Relaxed structures: Mg4TeSe3

In strained Mg4TeSe3, one Se atom in 12 (site 1 of 3) was replaced by As or Br. All runs used one cell of 32 atoms, in which the atoms and the lattice normal to the strained plane relaxed.

As substituting for Se (site 1 of 3) in Mg4TeSe3 (R3m), under -3% of biaxial strain in the (0001) plane (on the ordered crystal's own axes), 1 in 12, spin-polarized, relaxed in PBE:
{"group": "R3m", "cell": {"a": 8.393, "c": 43.755}, "sites": [["As", "3a", 0, 0, 0.0637], ["Mg", "3a", 0, 0, 0.0061], ["Mg", "3a", 0, 0, 0.2458], ["Mg", "3a", 0, 0, 0.4992], ["Mg", "3a", 0, 0, 0.7525], ["Mg", "9b", 0.0007, 0.5003, 0.2453], ["Mg", "9b", 0.007, 0.5035, 0.7528], ["Mg", "9b", 0.167, 0.334, 0.8324], ["Mg", "9b", 0.167, 0.3341, 0.3403], ["Se", "3a", 0, 0, 0.5586], ["Se", "3a", 0, 0, 0.812], ["Se", "9b", 0.0006, 0.5003, 0.0655], ["Se", "9b", 0.1668, 0.3337, 0.8921], ["Se", "9b", 0.1672, 0.3344, 0.1458], ["Te", "3a", 0, 0, 0.3106], ["Te", "9b", 0.0026, 0.5013, 0.3096]]}

Br substituting for Se (site 1 of 3) in Mg4TeSe3 (R3m), under -3% of biaxial strain in the (0001) plane (on the ordered crystal's own axes), 1 in 12, spin-polarized, relaxed in PBE:
{"group": "R3m", "cell": {"a": 8.393, "c": 43.988}, "sites": [["Br", "3a", 0, 0, 0.0649], ["Mg", "3a", 0, 0, 0.0011], ["Mg", "3a", 0, 0, 0.2459], ["Mg", "3a", 0, 0, 0.4998], ["Mg", "3a", 0, 0, 0.7536], ["Mg", "9b", 0.0006, 0.5003, 0.2458], ["Mg", "9b", 0.0008, 0.5004, 0.5], ["Mg", "9b", 0.0022, 0.5011, 0.0053], ["Mg", "9b", 0.1782, 0.3563, 0.0877], ["Se", "3a", 0, 0, 0.5586], ["Se", "3a", 0, 0, 0.8123], ["Se", "9b", 0.0001, 0.5001, 0.5589], ["Se", "9b", 0.0009, 0.5005, 0.8124], ["Se", "9b", 0.1683, 0.3366, 0.3979], ["Te", "3a", 0, 0, 0.31], ["Te", "9b", 0.0055, 0.5028, 0.3099]]}
